Computed properties of NbZn (P4/mmm)

NbZn was derived from NbRh (P4/mmm) by replacing Rh by Zn.

Method
Quantum ESPRESSO relaxed the cell in PBEsol, with GBRV 1.5 ultrasoft PBEsol pseudopotentials, cutoffs of 50 Ry for the orbitals and 400 Ry for the density, and Gaussian smearing of 0.1 eV. A copy was also relaxed with the machine-learned potential PET-MAD-S 1.6.

Computing times, on virtual CPUs of a shared server
Method | k-points | One run
PBEsol (Quantum ESPRESSO) | 12×12×9 | 45 s on 1 CPU
PET-MAD-S 1.6 | n/a | under 1 s on 1 CPU
One run is the wall time to compute the 2-atom cell from scratch, at fixed geometry with those k-points, plus any analysis of its bands, orbitals and charges, which differs between methods.

The plasma energy is the unscreened one, from the bands' slopes on the Fermi surface, which was sampled on a fine grid of its own, and not on the k-mesh. It is not the plasmon's energy, which is shifted by transitions between bands. Among metals that have been measured, Drude fits to optical data mostly come within 10% of such values for simple and noble metals. They are up to about 40% lower for transition metals and their compounds, and lower still for strongly correlated ones. The mean over directions is a root mean square, and can be far from the value in any one direction: here the values in the basal plane and along c differ by a factor of up to 1.9. The product ρλ of resistivity and mean free path follows from the Fermi surface alone, which was sampled on a fine grid of its own, and not on the k-mesh. It assumes one mean free path λ for all electrons, and gives neither ρ nor λ by itself. The smaller it is, the less resistivity a thin film's or wire's surfaces add. As a guide to real films it is rough: among metals that have been measured, fits to resistivity against thickness match it for some, and are larger for most, at times tenfold. The mean over directions is a harmonic one, and can be far from the value in any one direction: here the values in the basal plane and along c differ by a factor of up to 2.8.

Structure
Tetragonal, P4/mmm (No. 123), with a = 2.804 Å, c = 3.935 Å
Nb 1a (0, 0, 0)
Zn 1d (1/2, 1/2, 1/2)

Properties
Formation energy (eV/atom): PBEsol gives −0.090, PET-MAD-S 1.6 gives −0.130
Volume per atom (Å³): PBEsol gives 15.47, PET-MAD-S 1.6 gives 15.85
Drude plasma energy (mean over directions), in eV: PBEsol gives 5.88
Resistivity times mean free path, ρλ (mean over directions), in 10⁻¹⁶ Ω m²: PBEsol gives 9.60

It has no band gap in PBEsol, and the states at the Fermi level are mainly Nb d.

Stability
At 0 K, PBEsol finds no imaginary vibration at the zone centre, though PET-MAD-S 1.6 finds almost no stiffness against one strain.